Relaxed structures: MgZn2S3

In MgZn2S3, every Zn atom was replaced by Cd or Hg. Each began in the structure of MgZn2S3, and the atoms and the lattice relaxed within its symmetry.

MgZn2S3 (I-4m2), relaxed in PBEsol (VASP):
{"group": "I-4m2", "cell": {"a": 3.848, "c": 16.44}, "sites": [["Mg", "2a", 0, 0, 0], ["S", "2c", 0, 0.5, 0.25], ["S", "4f", 0, 0.5, 0.5899], ["Zn", "4e", 0, 0, 0.33]]}

MgZn2S3 (I-4m2), relaxed in PBE (CP2K):
{"group": "I-4m2", "cell": {"a": 3.918, "c": 16.66}, "sites": [["Mg", "2a", 0, 0, 0], ["S", "2c", 0, 0.5, 0.25], ["S", "4f", 0, 0.5, 0.5898], ["Zn", "4e", 0, 0, 0.33]]}

MgCd2S3 (I-4m2), relaxed in PBE (CP2K):
{"group": "I-4m2", "cell": {"a": 4.175, "c": 17.577}, "sites": [["Cd", "4e", 0, 0, 0.3361], ["Mg", "2a", 0, 0, 0], ["S", "2c", 0, 0.5, 0.25], ["S", "4f", 0, 0.5, 0.5779]]}

MgHg2S3 (I-4m2), relaxed in PBE (CP2K):
{"group": "I-4m2", "cell": {"a": 4.211, "c": 17.568}, "sites": [["Hg", "4e", 0, 0, 0.3368], ["Mg", "2a", 0, 0, 0], ["S", "2c", 0, 0.5, 0.25], ["S", "4f", 0, 0.5, 0.5765]]}

MgCd2S3 (I-4m2), held on the lattice of MgZn2S3, relaxed in PBEsol (VASP):
{"group": "I-4m2", "cell": {"a": 3.848, "c": 16.44}, "sites": [["Cd", "4e", 0, 0, 0.3366], ["Mg", "2a", 0, 0, 0], ["S", "2c", 0, 0.5, 0.25], ["S", "4f", 0, 0.5, 0.5766]]}

MgCd2S3 (I-4m2), held on the lattice of MgZn2S3, relaxed in PBE (CP2K):
{"group": "I-4m2", "cell": {"a": 3.919, "c": 16.661}, "sites": [["Cd", "4e", 0, 0, 0.3368], ["Mg", "2a", 0, 0, 0], ["S", "2c", 0, 0.5, 0.25], ["S", "4f", 0, 0.5, 0.5765]]}
